Relaxed structures: Hg2Zn2S3Se

In Hg2Zn2S3Se, every Zn atom was replaced by Mg or Cd. Each began in the structure of Hg2Zn2S3Se, and the atoms and the lattice relaxed within its symmetry.

Hg2Mg2S3Se (P3m1), relaxed in PBE (VASP):
{"group": "P3m1", "cell": {"a": 4.191, "c": 27.228}, "sites": [["Hg", "1b", "1/3", "2/3", 0.0018], ["Hg", "1b", "1/3", "2/3", 0.5002], ["Hg", "1c", "2/3", "1/3", 0.2567], ["Hg", "1c", "2/3", "1/3", 0.8739], ["Mg", "1a", 0, 0, 0.1325], ["Mg", "1a", 0, 0, 0.3761], ["Mg", "1a", 0, 0, 0.7375], ["Mg", "1c", "2/3", "1/3", 0.6205], ["S", "1a", 0, 0, 0.2231], ["S", "1a", 0, 0, 0.4668], ["S", "1b", "1/3", "2/3", 0.5955], ["S", "1c", "2/3", "1/3", 0.3519], ["S", "1c", "2/3", "1/3", 0.7113], ["S", "1c", "2/3", "1/3", 0.9682], ["Se", "1a", 0, 0, 0.8333], ["Se", "1b", "1/3", "2/3", 0.1011]]}

Hg2Cd2S3Se (P3m1), relaxed in PBE (VASP):
{"group": "P3m1", "cell": {"a": 4.267, "c": 27.879}, "sites": [["Cd", "1a", 0, 0, 0.1318], ["Cd", "1a", 0, 0, 0.3762], ["Cd", "1a", 0, 0, 0.7421], ["Cd", "1c", "2/3", "1/3", 0.6208], ["Hg", "1b", "1/3", "2/3", 0.4989], ["Hg", "1b", "1/3", "2/3", 0.9996], ["Hg", "1c", "2/3", "1/3", 0.2545], ["Hg", "1c", "2/3", "1/3", 0.8764], ["S", "1a", 0, 0, 0.2238], ["S", "1a", 0, 0, 0.4686], ["S", "1b", "1/3", "2/3", 0.5924], ["S", "1c", "2/3", "1/3", 0.3477], ["S", "1c", "2/3", "1/3", 0.7135], ["S", "1c", "2/3", "1/3", 0.9687], ["Se", "1a", 0, 0, 0.839], ["Se", "1b", "1/3", "2/3", 0.0965]]}

Hg2Cd2S3Se (P3m1), held on the lattice of Hg2Zn2S3Se, relaxed in PBE (VASP):
{"group": "P3m1", "cell": {"a": 4.075, "c": 27.048}, "sites": [["Cd", "1a", 0, 0, 0.1328], ["Cd", "1a", 0, 0, 0.3767], ["Cd", "1a", 0, 0, 0.7419], ["Cd", "1c", "2/3", "1/3", 0.6209], ["Hg", "1b", "1/3", "2/3", 0], ["Hg", "1b", "1/3", "2/3", 0.4995], ["Hg", "1c", "2/3", "1/3", 0.2554], ["Hg", "1c", "2/3", "1/3", 0.8772], ["S", "1a", 0, 0, 0.2238], ["S", "1a", 0, 0, 0.4683], ["S", "1b", "1/3", "2/3", 0.5919], ["S", "1c", "2/3", "1/3", 0.3477], ["S", "1c", "2/3", "1/3", 0.7127], ["S", "1c", "2/3", "1/3", 0.9683], ["Se", "1a", 0, 0, 0.8373], ["Se", "1b", "1/3", "2/3", 0.0957]]}
